Relaxed structures: In3GaAlP5

Films of In3GaAlP5 with (11-20) faces were cut to different thicknesses. Each has the bulk's composition, and bare surfaces. Indices refer to the conventional cell of the ordered crystal (R3m). The in-plane lattice was held at the bulk's, and all atoms relaxed.

In3GaAlP5 (R3m), relaxed in r2SCAN (VASP):
{"group": "R3m", "cell": {"a": 4.047, "c": 49.732}, "sites": [["Al", "3a", 0, 0, 0.3992], ["Ga", "3a", 0, 0, 0.6009], ["In", "3a", 0, 0, 0.0002], ["In", "3a", 0, 0, 0.2017], ["In", "3a", 0, 0, 0.7986], ["P", "3a", 0, 0, 0.0517], ["P", "3a", 0, 0, 0.2531], ["P", "3a", 0, 0, 0.4466], ["P", "3a", 0, 0, 0.6483], ["P", "3a", 0, 0, 0.8497]]}

In3GaAlP5 (R3m), relaxed in PBEsol (VASP):
{"group": "R3m", "cell": {"a": 4.035, "c": 49.544}, "sites": [["Al", "3a", 0, 0, 0.3991], ["Ga", "3a", 0, 0, 0.6008], ["In", "3a", 0, 0, 0.0002], ["In", "3a", 0, 0, 0.2017], ["In", "3a", 0, 0, 0.7987], ["P", "3a", 0, 0, 0.0517], ["P", "3a", 0, 0, 0.2531], ["P", "3a", 0, 0, 0.4467], ["P", "3a", 0, 0, 0.6483], ["P", "3a", 0, 0, 0.8497]]}

The (11-20) surface of In3GaAlP5 (R3m), 4.0 Å film, relaxed in r2SCAN (VASP):
20
Lattice="16.7415 0.0022 0 -0.9794 6.9415 0 0 0 15.0176" pbc="T T F"
P 11.101 0.282 6.215
P 7.082 4.311 6.176
P 0.239 5.799 6.21
P 3.952 1.503 6.456
P 13.841 2.947 6.458
In 9.296 5.038 7.136
Al 13.123 0.858 7.198
In 16.112 3.687 7.236
Ga 2.26 6.353 7.198
In 6.234 2.205 7.254
In 16.602 0.217 7.782
Ga 2.75 2.883 7.82
Al 12.634 4.329 7.819
In 5.745 5.676 7.764
In 9.786 1.567 7.882
P 3.462 4.974 8.561
P 13.351 6.418 8.56
P 7.571 0.84 8.841
P 0.728 2.328 8.807
P 10.612 3.753 8.803

The (11-20) surface of In3GaAlP5 (R3m), 4.0 Å film, relaxed in PBEsol (VASP):
20
Lattice="16.6782 0.0006 0 -0.9764 6.92 0 0 0 15.0176" pbc="T T F"
P 11.062 0.264 6.199
P 7.058 4.297 6.17
P 0.234 5.787 6.201
P 3.94 1.497 6.437
P 13.792 2.937 6.416
Al 13.074 0.859 7.219
In 16.045 3.68 7.24
In 9.26 5.015 7.157
Ga 2.251 6.334 7.207
In 6.208 2.203 7.265
In 16.533 0.22 7.778
Ga 2.739 2.874 7.81
Al 12.585 4.319 7.799
In 5.72 5.663 7.752
In 9.748 1.555 7.86
P 3.452 4.957 8.581
P 13.304 6.397 8.602
P 7.546 0.837 8.848
P 0.722 2.327 8.816
P 10.574 3.724 8.818

The (11-20) surface of In3GaAlP5 (R3m), 6.1 Å film, relaxed in r2SCAN (VASP):
30
Lattice="16.7415 0.0022 0 -0.9794 6.9415 0 0 0 17.0353" pbc="T T F"
P 11.02 0.415 6.212
P 6.869 4.54 6.187
P 0.101 5.957 6.22
P 3.793 1.651 6.419
P 13.692 3.079 6.434
In 9.281 5.024 6.734
In 6.226 2.194 6.781
In 16.116 3.63 6.786
Al 13.17 0.864 6.934
Ga 2.264 6.38 6.936
P 7.576 0.899 8.518
In 10.126 1.245 8.518
P 0.704 2.326 8.518
Ga 3.063 2.592 8.518
P 10.578 3.748 8.518
Al 12.944 4.009 8.518
P 3.431 5.019 8.518
In 6.013 5.357 8.518
P 13.336 6.435 8.518
In -0.833 6.792 8.518
Al 13.17 0.864 10.101
Ga 2.264 6.38 10.1
In 16.116 3.63 10.249
In 6.226 2.194 10.254
In 9.281 5.024 10.302
P 3.793 1.651 10.617
P 13.692 3.079 10.602
P 11.02 0.415 10.823
P 6.869 4.54 10.848
P 0.101 5.957 10.815

The (11-20) surface of In3GaAlP5 (R3m), 6.1 Å film, relaxed in PBEsol (VASP):
30
Lattice="16.6782 0.0006 0 -0.9764 6.92 0 0 0 17.0353" pbc="T T F"
P 10.964 0.422 6.206
P 6.833 4.533 6.185
P 0.097 5.947 6.216
P 3.772 1.65 6.411
P 13.632 3.076 6.412
In 6.199 2.193 6.805
In 16.049 3.625 6.806
In 9.237 5.014 6.755
Al 13.118 0.859 6.956
Ga 2.258 6.359 6.955
P 7.555 0.888 8.518
In 10.1 1.229 8.518
P 0.708 2.315 8.518
Ga 3.068 2.572 8.518
P 10.54 3.731 8.518
Al 12.912 3.974 8.518
P 3.428 4.992 8.518
In 5.998 5.327 8.518
P 13.303 6.395 8.518
In -0.813 6.76 8.518
Al 13.118 0.859 10.08
Ga 2.258 6.359 10.081
In 6.199 2.193 10.231
In 16.049 3.625 10.229
In 9.237 5.014 10.281
P 3.772 1.65 10.624
P 13.632 3.076 10.623
P 10.964 0.422 10.83
P 0.097 5.947 10.82
P 6.833 4.533 10.851

The (11-20) surface of In3GaAlP5 (R3m), 8.1 Å film, relaxed in r2SCAN (VASP):
40
Lattice="16.7415 0.0022 0 -0.9794 6.9415 0 0 0 19.0529" pbc="T T F"
P 6.896 4.527 6.112
P 11.013 0.422 6.162
P 0.122 5.946 6.17
P 3.759 1.661 6.477
P 13.708 3.081 6.478
In 9.263 5.065 6.817
In 6.17 2.257 6.895
In 16.109 3.679 6.914
Al 13.109 0.895 7.033
Ga 2.226 6.399 7.041
In 10.016 1.318 8.339
In 5.958 5.431 8.318
In -0.916 6.859 8.329
Ga 3.004 2.659 8.489
Al 12.906 4.076 8.459
P 7.5 0.949 8.569
P 0.659 2.36 8.603
P 10.557 3.785 8.555
P 3.416 5.059 8.556
P 13.286 6.481 8.563
P 0.169 5.831 10.45
P 11.046 0.314 10.498
P 3.905 1.588 10.497
P 13.776 3.01 10.49
P 7.01 4.42 10.484
Al 13.396 0.605 10.594
Ga 2.514 6.13 10.564
In 6.448 1.961 10.735
In -0.427 3.388 10.724
In 9.526 4.789 10.714
Ga 2.715 2.928 12.012
Al 12.619 4.366 12.02
In 16.599 0.208 12.139
In 9.753 1.594 12.236
In 5.681 5.728 12.158
P 3.27 5.132 12.576
P 13.219 6.552 12.574
P 7.386 1.056 12.941
P 0.611 2.475 12.883
P 10.523 3.892 12.891

The (11-20) surface of In3GaAlP5 (R3m), 8.1 Å film, relaxed in PBEsol (VASP):
40
Lattice="16.6782 0.0006 0 -0.9764 6.92 0 0 0 19.0529" pbc="T T F"
P 6.867 4.512 6.112
P 10.958 0.428 6.157
P 0.12 5.931 6.168
P 3.739 1.657 6.475
P 13.653 3.076 6.452
In 6.141 2.257 6.931
In 16.041 3.675 6.946
In 9.219 5.06 6.85
Al 13.05 0.897 7.068
Ga 2.213 6.38 7.072
In 9.979 1.312 8.339
In 5.94 5.408 8.316
In -0.908 6.836 8.327
Ga 3 2.646 8.493
Al 12.871 4.048 8.455
P 7.474 0.939 8.583
P 0.659 2.351 8.616
P 10.519 3.771 8.567
P 3.41 5.035 8.568
P 13.247 6.447 8.576
P 0.171 5.811 10.437
P 11.007 0.311 10.486
P 3.898 1.575 10.485
P 13.735 2.987 10.477
P 6.986 4.399 10.469
Al 13.359 0.588 10.598
Ga 2.512 6.106 10.56
In 6.428 1.948 10.736
In -0.42 3.376 10.726
In 9.491 4.772 10.714
Ga 2.701 2.92 11.981
Al 12.562 4.357 11.985
In 16.529 0.215 12.107
In 5.652 5.717 12.122
In 9.707 1.6 12.203
P 3.251 5.117 12.578
P 13.164 6.536 12.601
P 7.355 1.052 12.941
P 0.608 2.471 12.885
P 10.47 3.888 12.896
